Trigonal Sn3Ge12Pb from first principles

Sn3Ge12Pb was built from Sn3Ge12Si (P3m1; itself made from Ge by substitution) by replacing Si by Pb.

r2SCAN: meta-GGA DFT (VASP), gave the structure
MACE-MPA-0: machine-learned potential, relaxed for itself

Computing times, on virtual CPUs of a shared Intel Xeon server
Method | k-points | One run
r2SCAN (VASP) | 8×8×1 | not given
r2SCAN (GPAW) | 8×8×1 | 18 min on 8 CPUs
SCAN (VASP) | 8×8×1 | not given
SCAN+rVV10 (VASP) | 8×8×1 | not given
HSE06 (VASP) | 8×8×1 | not given
MACE-MPA-0 | n/a | under 1 s on 1 CPU
One run is the wall time to compute the 16-atom cell from scratch, at fixed geometry with those k-points, plus any analysis of its bands, orbitals and charges, which differs between methods. HSE06 (VASP) takes its exact exchange from every second k-point along each axis.

The crystal is trigonal, P3m1 (No. 156), with a = 4.186 Å, c = 27.569 Å. Its sites are Pb 1a (0, 0, 0.9477); Ge 1a (0, 0, 0.2051), 1a (0, 0, 0.4535), 1a (0, 0, 0.0457), 1b (1/3, 2/3, 0.1775), 1c (2/3, 1/3, 0.3358), 1c (2/3, 1/3, 0.4258), 1a (0, 0, 0.7017), 1a (0, 0, 0.7909), 1b (1/3, 2/3, 0.6740), 1c (2/3, 1/3, 0.8186), 1c (2/3, 1/3, 0.9082), 1b (1/3, 2/3, 0.5842); Sn 1a (0, 0, 0.3013), 1b (1/3, 2/3, 0.0804), 1a (0, 0, 0.5495). Sn has 4 Ge at 2.60 to 2.68 Å.

At 0 K, MACE-MPA-0 finds no imaginary vibration in a supercell of 64 atoms. In r2SCAN it is unstable against its elements.

Formation energy (eV/atom): r2SCAN gives 0.097, MACE-MPA-0 gives 0.078
Volume per atom (Å³): r2SCAN gives 26.14, MACE-MPA-0 gives 26.58
Bulk modulus (GPa): MACE-MPA-0 gives 57

It has no band gap in r2SCAN. Local-orbital BLYP in the program SIESTA disagrees on the volume per atom, giving 29.70 Å³. The tight-binding model GFN1-xTB has no result, as it failed a test of convergence.